Relaxed structures: MoAs2

The amount of Ca in MoAs2 was varied, by putting it in place of one Mo atom in cells of 36, 18 and 12 atoms. In each cell the atoms and the lattice relaxed.

MoAs2 (C2/m), relaxed in HSE06:
{"group": "C2/m", "cell": {"a": 9.01, "b": 3.275, "c": 7.726, "beta": 119.58}, "sites": [["As", "4i", 0.0965, 0, 0.8936], ["As", "4i", 0.1439, 0.5, 0.5294], ["Mo", "4i", 0.1555, 0.5, 0.2034]]}

Ca substituting for Mo in MoAs2 (C2/m), 8.33% Ca, relaxed in r2SCAN:
36
Lattice="0.7692 5.026 6.7929 0.7692 -5.026 6.7929 9.1696 0 0.0144" pbc="T T T"
As 3.438 0.02 0.708
Ca 0.737 0.02 1.34
As 6.026 0.02 3.215
As 1.487 -1.727 3.265
As 1.487 1.767 3.265
As 3.89 -1.685 3.625
As 3.89 1.726 3.625
As 8.412 0.02 3.689
Mo 4.739 -3.326 5.43
Mo 9.263 -1.656 5.445
Mo 4.66 0.02 5.427
Mo 9.263 1.696 5.445
Mo 4.739 3.366 5.43
As 2.055 -3.223 6.011
As 2.055 3.263 6.011
As 6.622 -1.651 6.107
As 2.027 0.02 6.07
As 6.622 1.692 6.107
As 8.605 -3.234 7.418
As 8.605 3.274 7.418
As 4.069 -1.651 7.516
As 8.648 0.02 7.534
As 4.069 1.691 7.516
Mo 6.02 -3.287 8.155
Mo 1.414 -1.599 8.164
Mo 5.985 0.02 8.176
Mo 1.414 1.639 8.164
Mo 6.02 3.327 8.155
As 6.822 -1.656 9.987
As 2.236 0.02 10.004
As 6.822 1.696 9.987
As 9.254 -1.653 10.419
As 4.675 0.02 10.433
As 9.254 1.694 10.419
Mo 10.008 0.02 12.238
As 7.414 0.02 12.887

Ca substituting for Mo in MoAs2 (C2/m), 8.33% Ca, relaxed in PBEsol:
36
Lattice="0.781 4.9462 6.7513 0.781 -4.9462 6.7513 9.1335 0 0.0344" pbc="T T T"
As 3.402 0.02 0.724
Ca 0.727 0.02 1.318
As 1.481 -1.689 3.242
As 6.012 0.02 3.205
As 1.481 1.729 3.242
As 3.885 -1.658 3.609
As 3.885 1.698 3.609
As 8.406 0.02 3.681
Mo 4.732 -3.277 5.413
Mo 9.242 -1.634 5.44
Mo 4.657 0.02 5.406
Mo 9.242 1.673 5.44
Mo 4.732 3.317 5.413
As 2.08 -3.18 5.958
As 2.051 0.02 6.02
As 2.08 3.219 5.958
As 6.622 -1.623 6.063
As 6.622 1.663 6.063
As 8.575 -3.191 7.416
As 8.575 3.231 7.416
As 4.054 -1.629 7.495
As 8.608 0.02 7.516
As 4.054 1.669 7.495
Mo 6.014 -3.239 8.114
Mo 1.42 -1.574 8.109
Mo 5.975 0.02 8.13
Mo 1.42 1.614 8.109
Mo 6.014 3.279 8.114
As 6.816 -1.628 9.936
As 2.248 0.02 9.945
As 6.816 1.668 9.936
As 9.24 -1.627 10.376
As 4.679 0.02 10.375
As 9.24 1.667 10.376
Mo 10.004 0.02 12.189
As 7.43 0.02 12.812

Ca substituting for Mo in MoAs2 (C2/m), 8.33% Ca, relaxed in HSE06:
36
Lattice="0.7482 4.9519 6.7602 0.7482 -4.9519 6.7602 9.1175 0 -0.0081" pbc="T T T"
As 3.417 0.02 0.7
Ca 0.739 0.02 1.327
As 5.99 0.02 3.201
As 1.478 -1.689 3.262
As 1.478 1.729 3.262
As 3.858 -1.66 3.59
As 8.357 0.02 3.626
As 3.858 1.7 3.59
Mo 4.699 -3.291 5.383
Mo 9.19 -1.633 5.389
Mo 4.619 0.02 5.392
Mo 9.19 1.673 5.389
Mo 4.699 3.331 5.383
As 2.032 -3.168 5.964
As 6.565 -1.627 6.045
As 1.998 0.02 6.036
As 6.565 1.667 6.045
As 2.032 3.208 5.964
As 8.53 -3.182 7.362
As 8.53 3.222 7.362
As 4.029 -1.622 7.497
As 8.577 0.02 7.486
As 4.029 1.662 7.497
Mo 5.973 -3.244 8.115
Mo 1.389 -1.587 8.127
Mo 5.93 0.02 8.143
Mo 1.389 1.627 8.127
Mo 5.973 3.284 8.115
As 6.769 -1.627 9.938
As 6.769 1.667 9.938
As 2.195 0.02 9.966
As 9.169 -1.631 10.338
As 9.169 1.671 10.338
As 4.607 0.02 10.36
Mo 9.915 0.02 12.171
As 7.339 0.02 12.792

Ca substituting for Mo in MoAs2 (C2/m), 16.7% Ca, relaxed in r2SCAN:
18
Lattice="4.634 5.0604 0.0257 -4.634 5.0604 -0.0257 -3.8294 0 6.8362" pbc="T T T"
As -1.351 1.809 0.585
As -1.351 8.353 0.585
As -1.163 5.081 0.733
Mo 0.678 3.416 1.367
Ca -3.904 5.081 1.35
Mo 0.678 6.745 1.367
As -3.108 3.304 3.283
As 1.477 5.081 3.282
As -3.108 6.858 3.283
As -0.678 3.369 3.651
As -5.377 5.081 3.73
As -0.678 6.792 3.651
Mo -4.487 3.391 5.463
Mo 0.054 5.081 5.482
Mo -4.487 6.77 5.463
As -2.552 1.807 6.067
As -2.555 5.081 6.117
As -2.552 8.354 6.067

Ca substituting for Mo in MoAs2 (C2/m), 16.7% Ca, relaxed in PBEsol:
18
Lattice="4.6162 4.9752 0.0338 -4.6162 4.9752 -0.0338 -3.8025 0 6.775" pbc="T T T"
As -1.358 1.772 0.608
As -1.358 8.219 0.608
As -1.182 4.995 0.735
Ca -3.896 4.995 1.316
Mo 0.679 3.361 1.356
Mo 0.679 6.63 1.356
As -3.096 3.261 3.246
As -3.096 6.73 3.246
As 1.478 4.995 3.258
As -0.669 3.313 3.62
As -0.669 6.677 3.62
As -5.336 4.995 3.686
Mo -4.461 3.33 5.421
Mo 0.067 4.995 5.444
Mo -4.461 6.66 5.421
As -2.514 1.767 5.991
As -2.514 8.223 5.991
As -2.517 4.995 6.05

Ca substituting for Mo in MoAs2 (C2/m), 16.7% Ca, relaxed in HSE06:
18
Lattice="4.6091 4.9933 0.0207 -4.6091 4.9933 -0.0207 -3.816 0 6.7991" pbc="T T T"
As -1.352 1.789 0.592
As -1.352 8.238 0.592
As -1.157 5.013 0.742
Ca -3.878 5.013 1.343
Mo 0.679 3.363 1.365
Mo 0.679 6.664 1.365
As -3.084 3.273 3.279
As 1.466 5.013 3.267
As -3.084 6.754 3.279
As -0.68 3.324 3.623
As -0.68 6.703 3.623
As -5.358 5.013 3.698
Mo -4.475 3.346 5.43
Mo -4.475 6.68 5.43
Mo 0.045 5.013 5.46
As -2.541 1.784 6.011
As -2.541 8.243 6.011
As -2.556 5.013 6.08

Ca substituting for Mo in MoAs2 (C2/m), 25% Ca, relaxed in r2SCAN:
12
Lattice="-4.6269 1.6685 -0.0218 0.0676 6.8617 -0.0256 -0.8078 -1.6971 -6.9535" pbc="T T T"
As -2.002 0.162 -6.406
As -2.117 3.405 -6.388
Mo -4.76 3.433 -5.662
Ca -4.593 6.806 -5.558
As -3.925 1.818 -3.597
As -3.857 4.96 -3.581
As -1.456 1.766 -3.248
As -1.46 5.154 -3.158
Mo -0.722 0.062 -1.371
Mo -0.632 3.429 -1.406
As -3.371 6.744 -0.871
As -3.305 3.508 -0.76

Ca substituting for Mo in MoAs2 (C2/m), 25% Ca, relaxed in PBEsol:
12
Lattice="-4.6071 1.6402 -0.0318 0.0681 6.7478 -0.0222 -0.8211 -1.672 -6.8891" pbc="T T T"
As -2.025 0.153 -6.313
As -2.138 3.35 -6.305
Mo -4.751 3.374 -5.61
Ca -4.597 6.688 -5.532
As -3.924 1.767 -3.58
As -3.847 4.888 -3.562
As -1.46 1.74 -3.224
As -1.443 5.07 -3.13
Mo -0.724 0.069 -1.352
Mo -0.632 3.366 -1.383
As -3.34 6.636 -0.886
As -3.277 3.438 -0.784

Ca substituting for Mo in MoAs2 (C2/m), 25% Ca, relaxed in HSE06:
12
Lattice="-4.6066 1.6521 -0.0212 0.0616 6.7783 -0.0236 -0.8027 -1.6777 -6.9085" pbc="T T T"
As -2.003 0.161 -6.362
As -2.118 3.358 -6.33
Mo -4.734 3.396 -5.618
Ca -4.58 6.73 -5.524
As -3.897 1.78 -3.565
As -3.841 4.922 -3.548
As -1.445 1.742 -3.23
As -1.463 5.092 -3.146
Mo -0.715 0.048 -1.353
Mo -0.64 3.395 -1.396
As -3.351 6.66 -0.87
As -3.298 3.476 -0.78
